Relaxed structures: TiCoSb

Biaxial strain was applied to TiCoSb in the (001) plane. Positive strain is tensile. Indices refer to the conventional cell of the ordered crystal (F-43m). The atoms and the rest of the lattice relaxed, so that the only stress is the imposed one.

TiCoSb (F-43m), relaxed in PBEsol (VASP):
{"group": "F-43m", "cell": {"a": 5.817}, "sites": [["Co", "4c", 0.25, 0.25, 0.25], ["Sb", "4b", 0, 0, 0.5], ["Ti", "4a", 0, 0, 0]]}

TiCoSb (F-43m), relaxed in WC (Quantum ESPRESSO):
{"group": "F-43m", "cell": {"a": 5.818}, "sites": [["Co", "4c", 0.25, 0.25, 0.25], ["Sb", "4b", 0, 0, 0.5], ["Ti", "4a", 0, 0, 0]]}

TiCoSb (F-43m), -0.75% biaxial strain in the (001) plane, relaxed in PBEsol (VASP):
{"group": "I-4m2", "cell": {"a": 4.083, "c": 5.846}, "sites": [["Co", "2d", 0, 0.5, 0.75], ["Sb", "2b", 0, 0, 0.5], ["Ti", "2a", 0, 0, 0]]}

TiCoSb (F-43m), -0.75% biaxial strain in the (001) plane, relaxed in r2SCAN (GPAW):
{"group": "I-4m2", "cell": {"a": 4.108, "c": 5.88}, "sites": [["Co", "2d", 0, 0.5, 0.75], ["Sb", "2b", 0, 0, 0.5], ["Ti", "2a", 0, 0, 0]]}

TiCoSb (F-43m), +0.75% biaxial strain in the (001) plane, relaxed in PBEsol (VASP):
{"group": "I-4m2", "cell": {"a": 4.144, "c": 5.79}, "sites": [["Co", "2c", 0, 0.5, 0.25], ["Sb", "2b", 0, 0, 0.5], ["Ti", "2a", 0, 0, 0]]}

TiCoSb (F-43m), +1.5% biaxial strain in the (001) plane, relaxed in PBEsol (VASP):
{"group": "I-4m2", "cell": {"a": 4.175, "c": 5.764}, "sites": [["Co", "2d", 0, 0.5, 0.75], ["Sb", "2b", 0, 0, 0.5], ["Ti", "2a", 0, 0, 0]]}

TiCoSb (F-43m), +1.5% biaxial strain in the (001) plane, relaxed in WC (Quantum ESPRESSO):
{"group": "I-4m2", "cell": {"a": 4.176, "c": 5.765}, "sites": [["Co", "2d", 0, 0.5, 0.75], ["Sb", "2b", 0, 0, 0.5], ["Ti", "2a", 0, 0, 0]]}

TiCoSb (F-43m), +1.5% biaxial strain in the (001) plane, relaxed in r2SCAN (GPAW):
{"group": "I-4m2", "cell": {"a": 4.201, "c": 5.802}, "sites": [["Co", "2d", 0, 0.5, 0.75], ["Sb", "2b", 0, 0, 0.5], ["Ti", "2a", 0, 0, 0]]}

TiCoSb (F-43m), +1.5% biaxial strain in the (001) plane, other dimensions held, relaxed in PBEsol (VASP):
{"group": "I-4m2", "cell": {"a": 4.175, "c": 5.817}, "sites": [["Co", "2d", 0, 0.5, 0.75], ["Sb", "2b", 0, 0, 0.5], ["Ti", "2a", 0, 0, 0]]}

TiCoSb (F-43m), +1.5% biaxial strain in the (001) plane, other dimensions held, relaxed in r2SCAN (GPAW):
{"group": "I-4m2", "cell": {"a": 4.201, "c": 5.853}, "sites": [["Co", "2d", 0, 0.5, 0.75], ["Sb", "2b", 0, 0, 0.5], ["Ti", "2a", 0, 0, 0]]}
